Crystal record: TiAlW4 (Cmme)

This crystal was modelled from TiW2 (Fmmm; itself made from W by substitution) by making a 2 + 2 superlattice of Ti and Al (001) planes ({110} on the underlying cubic axes).

Method
We optimised the atoms and lattice with plane-wave PBEsol in Quantum ESPRESSO, keeping the symmetry. For comparison we relaxed it with the machine-learned potential PET-OMat-S.

Computing times, on virtual CPUs of a shared server
Method | k-points | One run
PBEsol (Quantum ESPRESSO) | 13×13×1 | 5.4 min on 8 CPUs
PET-OMat-S | n/a | under 1 s on 1 CPU
One run is the wall time to compute the 12-atom cell from scratch, at fixed geometry with those k-points, plus any analysis of its bands, orbitals and charges, which differs between methods.

The density of states is a broadened average over interpolated bands, and can be 20% or more from the value at the Fermi level itself.

Structure
data_TiAlW4
_symmetry_space_group_name_H-M 'Cmme'
_symmetry_Int_Tables_number 67
_cell_length_a 3.151
_cell_length_b 4.482
_cell_length_c 26.348
_cell_angle_alpha 90
_cell_angle_beta 90
_cell_angle_gamma 90
loop_
_atom_site_label
_atom_site_fract_x
_atom_site_fract_y
_atom_site_fract_z
Al1 0 0.25 0.6236
Ti1 0 0.25 0.1265
W1 0 0.25 0.4585
W2 0 0.75 0.0417
W3 0 0.75 0.2113
W4 0 0.25 0.2943

Stability
At 0 K, PET-OMat-S finds it unstable, with imaginary vibration at the zone centre (down to 67i cm⁻¹).

Properties
Method | Formation energy (eV/atom) | Volume per atom (Å³) | Density of states within 0.4 eV of E_F (states/eV per atom)
PBEsol | −0.005 | 15.50 | 0.71
PET-OMat-S | −0.013 | 16.00 | n/a

It has no band gap in PBEsol, and the states at the Fermi level are mainly W d and Ti d.